Relaxed structures: PtNi3

Superlattices of PtNi3 and PdNi3 were built with (0001) interfaces. Each has n planes of Pt and then n of Pd, and n was varied. Each stands free: its atoms and lattice relaxed, so the two kinds of layer share one in-plane lattice. The two pure crystals are given unstrained, in the same structure.

PtNi3 (P63/mmc), spin-polarized, relaxed in r2SCAN (VASP):
{"group": "P6_3/mmc", "cell": {"a": 5.147, "c": 4.168}, "sites": [["Ni", "6h", 0.163, 0.3261, 0.25], ["Pt", "2d", "1/3", "2/3", 0.75]]}

PdPtNi6 (P-6m2), 1 + 1 superlattice, spin-polarized, relaxed in PBEsol (VASP):
{"group": "P-6m2", "cell": {"a": 5.084, "c": 4.144}, "sites": [["Ni", "3j", 0.3253, 0.1626, 0], ["Ni", "3k", 0.1617, 0.3235, 0.5], ["Pd", "1c", "1/3", "2/3", 0], ["Pt", "1f", "2/3", "1/3", 0.5]]}

PdPtNi6 (P-3m1), 2 + 2 superlattice, spin-polarized, relaxed in PBEsol (VASP):
{"group": "P-3m1", "cell": {"a": 5.083, "c": 8.284}, "sites": [["Ni", "6i", 0.1615, 0.3229, 0.3742], ["Ni", "6i", 0.1628, 0.3256, 0.8758], ["Pd", "2d", "1/3", "2/3", 0.6229], ["Pt", "2d", "1/3", "2/3", 0.1274]]}

PdNi3 (P63/mmc), spin-polarized, relaxed in r2SCAN (VASP):
{"group": "P6_3/mmc", "cell": {"a": 5.081, "c": 4.217}, "sites": [["Ni", "6h", 0.1621, 0.3241, 0.25], ["Pd", "2d", "1/3", "2/3", 0.75]]}
